Relaxed structures: Ti4InGeN2

In Ti4InGeN2, every Ge atom was replaced by Si or Pb. Each began in the structure of Ti4InGeN2, and the atoms and the lattice relaxed within its symmetry.

Ti4InGeN2 (P-6m2), relaxed in PBEsol (Quantum ESPRESSO):
{"group": "P-6m2", "cell": {"a": 3.027, "c": 13.347}, "sites": [["Ge", "1b", 0, 0, 0.5], ["In", "1e", "2/3", "1/3", 0], ["N", "2h", "1/3", "2/3", 0.2607], ["Ti", "2g", 0, 0, 0.1786], ["Ti", "2i", "2/3", "1/3", 0.3467]]}

Ti4InSiN2 (P-6m2), relaxed in PBEsol (Quantum ESPRESSO):
{"group": "P-6m2", "cell": {"a": 3.009, "c": 13.297}, "sites": [["In", "1e", "2/3", "1/3", 0], ["N", "2h", "1/3", "2/3", 0.2623], ["Si", "1b", 0, 0, 0.5], ["Ti", "2g", 0, 0, 0.1795], ["Ti", "2i", "2/3", "1/3", 0.35]]}

Ti4InPbN2 (P-6m2), relaxed in PBEsol (Quantum ESPRESSO):
{"group": "P-6m2", "cell": {"a": 3.138, "c": 13.589}, "sites": [["In", "1e", "2/3", "1/3", 0], ["N", "2h", "1/3", "2/3", 0.2494], ["Pb", "1b", 0, 0, 0.5], ["Ti", "2g", 0, 0, 0.174], ["Ti", "2i", "2/3", "1/3", 0.3253]]}

Ti4InPbN2 (P-6m2), held on the lattice of Ti4InGeN2, relaxed in r2SCAN (VASP):
{"group": "P-6m2", "cell": {"a": 3.055, "c": 13.432}, "sites": [["In", "1e", "2/3", "1/3", 0], ["N", "2h", "1/3", "2/3", 0.2485], ["Pb", "1b", 0, 0, 0.5], ["Ti", "2g", 0, 0, 0.1689], ["Ti", "2i", "2/3", "1/3", 0.3306]]}

Ti4InPbN2 (P-6m2), held on the lattice of Ti4InGeN2, relaxed in PBEsol (Quantum ESPRESSO):
{"group": "P-6m2", "cell": {"a": 3.027, "c": 13.346}, "sites": [["In", "1e", "2/3", "1/3", 0], ["N", "2h", "1/3", "2/3", 0.2484], ["Pb", "1b", 0, 0, 0.5], ["Ti", "2g", 0, 0, 0.1693], ["Ti", "2i", "2/3", "1/3", 0.3299]]}
